Relaxed structures: GeSi3

Biaxial strain was applied to GeSi3 in the (100) plane. Positive strain is tensile. Indices refer to the conventional cell of the ordered crystal (Fmm2). On the tetragonal axes of the simpler crystal in which Si and Ge aren't told apart, (100) is of the type {001}. The atoms and the rest of the lattice relaxed, so that the only stress is the imposed one.

GeSi3 (Fmm2), -2% biaxial strain in the (100) plane, relaxed in PBE (GPAW):
{"group": "Fmm2", "cell": {"a": 3.954, "b": 9.342, "c": 9.455}, "sites": [["Ge", "4a", 0, 0, 0.8189], ["Si", "4a", 0, 0, 0.1761], ["Si", "8c", 0, 0.1816, 0.0025]]}

GeSi3 (Fmm2), -1% biaxial strain in the (100) plane, relaxed in PBE (GPAW):
{"group": "Fmm2", "cell": {"a": 3.932, "b": 9.437, "c": 9.552}, "sites": [["Ge", "4a", 0, 0, 0.1803], ["Si", "4a", 0, 0, 0.8247], ["Si", "8c", 0, 0.1808, 0.9975]]}

GeSi3 (Fmm2), +1% biaxial strain in the (100) plane, relaxed in PBE (GPAW):
{"group": "Fmm2", "cell": {"a": 3.897, "b": 9.628, "c": 9.744}, "sites": [["Ge", "4a", 0, 0, 0.179], ["Si", "4a", 0, 0, 0.826], ["Si", "8c", 0, 0.1795, 0.9975]]}

GeSi3 (Fmm2), +2% biaxial strain in the (100) plane, relaxed in PBE (GPAW):
{"group": "Fmm2", "cell": {"a": 3.882, "b": 9.723, "c": 9.841}, "sites": [["Ge", "4a", 0, 0, 0.8215], ["Si", "4a", 0, 0, 0.1734], ["Si", "8c", 0, 0.179, 0.0025]]}

GeSi3 (Fmm2), +2% biaxial strain in the (100) plane, other dimensions held, relaxed in PBE (GPAW):
{"group": "Fmm2", "cell": {"a": 3.913, "b": 9.723, "c": 9.841}, "sites": [["Ge", "4a", 0, 0, 0.8213], ["Si", "4a", 0, 0, 0.1736], ["Si", "8c", 0, 0.1792, 0.0025]]}
